Relaxed structures: Ca3TaO6

One point defect at a time was put into Ca3TaO6: O vacancy (site 1 of 2); O interstitial. The perfect cell has 40 atoms. Its lattice was held, and the atoms relaxed.

Ca3TaO6 (R-3), relaxed in r2SCAN:
{"group": "R-3", "cell": {"a": 9.476, "c": 11.057}, "sites": [["Ca", "18f", 0.0397, 0.2688, 0.206], ["O", "18f", 0.0262, 0.1792, 0.8921], ["O", "18f", 0.0287, 0.1907, 0.4039], ["Ta", "3a", 0, 0, 0], ["Ta", "3b", 0, 0, 0.5]]}

Ca3TaO6 (R-3), relaxed in PBEsol:
{"group": "R-3", "cell": {"a": 9.428, "c": 11.006}, "sites": [["Ca", "18f", 0.04, 0.2688, 0.2058], ["O", "18f", 0.0264, 0.18, 0.8916], ["O", "18f", 0.0292, 0.1919, 0.4037], ["Ta", "3a", 0, 0, 0], ["Ta", "3b", 0, 0, 0.5]]}

A neutral O vacancy (site 1 of 2) in Ca3TaO6 (R-3), 40-atom cell, relaxed in r2SCAN:
39
Lattice="4.7378 -2.7354 7.371 -4.7378 -2.7354 7.371 0 -5.4707 -7.371" pbc="T T T"
O -0.95 -6.762 -2.963
O -0.585 -3.916 -2.942
O 1.828 -5.728 -2.756
Ta 0.052 -5.436 -1.816
O 0.603 -7.038 -0.759
O -1.641 -5.225 -0.807
O 1.005 -4.055 -0.761
Ta 0.107 -0.211 0.165
O 3.183 -7.932 1.022
O -3.777 -6.959 1.099
O 0.654 -1.557 1.293
Ca 0.882 -7.697 1.403
Ca -2.342 -5.16 1.372
Ca 1.489 -3.688 1.461
Ca 3.858 -6.015 2.256
Ca -1.51 -1.968 2.302
Ca -2.308 -8.554 2.411
O -0.991 -6.743 2.502
O -0.589 -4.032 2.484
O 1.587 -5.748 2.571
Ta -0.028 -5.491 3.684
O 0.509 -6.993 4.945
O -1.629 -5.185 4.868
O 0.918 -4.253 4.927
Ca 1.641 -8.969 4.987
Ca -3.888 -4.867 5.004
Ca 2.233 -2.501 5.074
Ca -1.539 -7.126 5.974
Ca 2.357 -5.788 5.953
Ca -0.954 -3.233 5.973
O 3.765 -3.863 6.141
O -3.311 -2.779 6.085
O 1.671 -5.695 8.127
O -0.693 -3.925 8.149
O -1.046 -6.849 8.151
Ta -0.012 -5.482 9.192
O 0.657 -7.056 10.215
O -1.651 -5.272 10.32
O 1.048 -4.142 10.254

A neutral O vacancy (site 1 of 2) in Ca3TaO6 (R-3), 40-atom cell, relaxed in PBEsol:
39
Lattice="4.7139 -2.7216 7.3374 -4.7139 -2.7216 7.3374 0 -5.4431 -7.3374" pbc="T T T"
O -0.954 -6.728 -2.953
O -0.584 -3.886 -2.931
O 1.827 -5.702 -2.743
Ta 0.052 -5.408 -1.81
O 0.598 -7.012 -0.756
O -1.641 -5.194 -0.8
O 1.007 -4.028 -0.756
Ta 0.108 -0.211 0.166
O 3.16 -7.89 1.02
O -3.752 -6.918 1.097
O 0.653 -1.556 1.297
Ca 0.873 -7.657 1.396
Ca -2.329 -5.129 1.37
Ca 1.483 -3.672 1.457
Ca 3.842 -5.985 2.242
Ca -1.505 -1.956 2.288
Ca -2.296 -8.516 2.399
O -0.991 -6.713 2.484
O -0.588 -4.005 2.469
O 1.585 -5.721 2.554
Ta -0.027 -5.465 3.668
O 0.509 -6.962 4.928
O -1.626 -5.159 4.851
O 0.916 -4.227 4.912
Ca 1.636 -8.925 4.966
Ca -3.871 -4.843 4.981
Ca 2.222 -2.487 5.053
Ca -1.532 -7.089 5.945
Ca 2.344 -5.76 5.926
Ca -0.948 -3.218 5.944
O 3.743 -3.845 6.107
O -3.289 -2.766 6.05
O -1.048 -6.82 8.112
O 1.671 -5.67 8.088
O -0.69 -3.897 8.11
Ta -0.012 -5.455 9.15
O 0.654 -7.031 10.169
O 1.049 -4.115 10.208
O -1.65 -5.242 10.275

A neutral O interstitial in Ca3TaO6 (R-3), 40-atom cell, relaxed in r2SCAN:
41
Lattice="4.7378 -2.7354 7.371 -4.7378 -2.7354 7.371 0 -5.4707 -7.371" pbc="T T T"
O 1.666 -5.748 -2.863
O -0.593 -4.016 -2.921
Ta 0.118 -5.41 -1.723
O -1.709 -5.451 -0.958
O 0.541 -7.138 -0.877
O 1.011 -4.195 -0.645
O 3.108 -7.858 1.029
O 0.612 -1.469 1.131
O -3.807 -6.973 1.211
Ca 0.822 -7.588 1.343
Ca -2.495 -5.218 1.275
Ca 1.561 -3.546 1.491
Ca -1.653 -1.789 1.699
Ca -2.385 -8.51 2.323
Ca 3.802 -6.016 2.294
O -1.019 -6.529 2.407
O 1.502 -5.621 2.511
O -0.616 -3.61 2.829
O -0.053 -2.453 3.474
Ta 0.023 -5.642 3.832
O -1.013 -1.737 4.161
O 0.595 -7.104 4.832
Ca 1.447 -9.217 4.918
O -1.581 -5.378 4.932
O 0.973 -4.357 4.958
Ca -3.844 -4.959 5.077
Ca 2.351 -2.497 5.117
Ca 2.392 -5.923 5.906
O -0.554 -9.537 6.015
Ca -1.444 -7.443 6.033
Ca -0.91 -3.449 6.078
O -3.151 -2.985 6.12
O 3.753 -4.102 6.308
Ta 0.042 -10.874 7.297
O 1.598 -5.838 8.023
O -1.068 -6.82 8.157
O -0.698 -3.893 8.229
Ta -0.027 -5.522 9.22
O 1.11 -4.11 10.102
O 0.634 -7.04 10.288
O -1.643 -5.259 10.327

A neutral O interstitial in Ca3TaO6 (R-3), 40-atom cell, relaxed in PBEsol:
41
Lattice="4.7139 -2.7216 7.3374 -4.7139 -2.7216 7.3374 0 -5.4431 -7.3374" pbc="T T T"
O -0.587 -3.987 -2.912
O 1.667 -5.727 -2.848
Ta 0.117 -5.384 -1.714
O -1.713 -5.422 -0.96
O 0.534 -7.114 -0.865
O 1.014 -4.168 -0.636
O 3.086 -7.815 1.024
O 0.614 -1.465 1.137
O -3.785 -6.936 1.217
Ca 0.816 -7.549 1.344
Ca -2.489 -5.193 1.259
Ca 1.562 -3.531 1.485
Ca -1.648 -1.785 1.659
Ca -2.374 -8.469 2.314
Ca 3.785 -5.986 2.28
O -1.022 -6.492 2.386
O 1.501 -5.592 2.495
O -0.616 -3.585 2.814
O -0.057 -2.423 3.448
Ta 0.017 -5.606 3.811
O -0.999 -1.725 4.158
O 0.59 -7.073 4.809
Ca 1.435 -9.175 4.894
O -1.582 -5.35 4.917
O 0.967 -4.319 4.934
Ca -3.83 -4.935 5.055
Ca 2.343 -2.48 5.105
Ca 2.376 -5.897 5.866
O -0.549 -9.482 5.983
Ca -1.438 -7.403 6.002
Ca -0.904 -3.445 6.07
O -3.128 -2.974 6.085
O 3.728 -4.09 6.286
Ta 0.046 -10.821 7.266
O 1.588 -5.815 7.972
O -1.068 -6.79 8.115
O -0.697 -3.859 8.207
Ta -0.025 -5.497 9.182
O 1.127 -4.091 10.053
O 0.634 -7.017 10.243
O -1.639 -5.234 10.29
